Crystal record: Y2GeCl2 (R-3m)

The starting structure is a calculated one, made by putting other elements into a structure from the Materials Project or the Crystallography Open Database and relaxing it with the learned potential PET-OMat.

How was it computed?
r2SCAN+D3(BJ): meta-GGA DFT (VASP), gave the structure
HSE06+D3(BJ): hybrid DFT (VASP), at the r2SCAN+D3(BJ) geometry
rev-vdW-DF2: plane-wave DFT (VASP), relaxed for itself

Computing times, on virtual CPUs of a shared AMD EPYC server
Method | k-points | One run
r2SCAN+D3(BJ) (VASP) | 11×11×11 | not given
r2SCAN+D3(BJ) (GPAW) | 11×11×11 | 21 min on 8 CPUs
rev-vdW-DF2 (VASP) | 11×11×11 | not given
r2SCAN (VASP) | 11×11×11 | not given
HSE06+D3(BJ) (VASP) | 10×10×10 | not given
revM06 (VASP) | 6×6×6 | not given
RPA@r2SCAN (VASP) | n/a | not given
One run is the wall time to compute the 5-atom cell from scratch, at fixed geometry with those k-points, plus any analysis of its bands, orbitals and charges, which differs between methods. HSE06+D3(BJ) (VASP) takes its exact exchange from every second k-point along each axis. The RPA's time for a cell covers about twenty starts of its program, on the primitive cell and several k-meshes, which count as one run.

Where are the atoms?
The crystal is trigonal (R-3m). Its primitive cell in JSON:
{"lattice_angstrom": [[-2.0284, 3.5132, 0.0], [2.0284, 3.5132, 0.0], [2.0284, -1.1711, -9.2011]], "species": ["Cl", "Cl", "Ge", "Y", "Y"], "fractional": [[0.5628, 0.2186, 0.3442], [0.4372, 0.7814, 0.6558], [0.0, 0.0, 0.0], [0.2167, 0.3917, 0.825], [0.7833, 0.6083, 0.175]]}

What is known of its stability?
The RPA's numerical error is about 5 meV per atom in a crystal with a clear gap and 15 in one without, or at times three times that, so it doesn't resolve smaller differences. In RPA@r2SCAN (VASP), at the r2SCAN+D3(BJ) geometry, this crystal's formation energy from the elements is −1.876 eV/atom.

What does the calculation predict?
Property | Method and value
Band gap (eV) | r2SCAN+D3(BJ) gives 0.30, HSE06+D3(BJ) gives 0.53, rev-vdW-DF2 gives 0.05
Formation energy (eV/atom) | r2SCAN+D3(BJ) gives −1.965, rev-vdW-DF2 gives −1.795
Volume per atom (Å³) | r2SCAN+D3(BJ) gives 26.23, rev-vdW-DF2 gives 26.06
Harmonic-mean electron mass (m_e) | r2SCAN+D3(BJ) gives 0.332

In r2SCAN+D3(BJ) the gap is indirect; the valence edge is mainly Y d and Ge p; the conduction edge is mainly Y d. revM06 typically makes a semiconductor's gap 1.3 eV too wide. The hybrid revM06 in the program VASP disagrees on the band gap, giving 1.65 eV.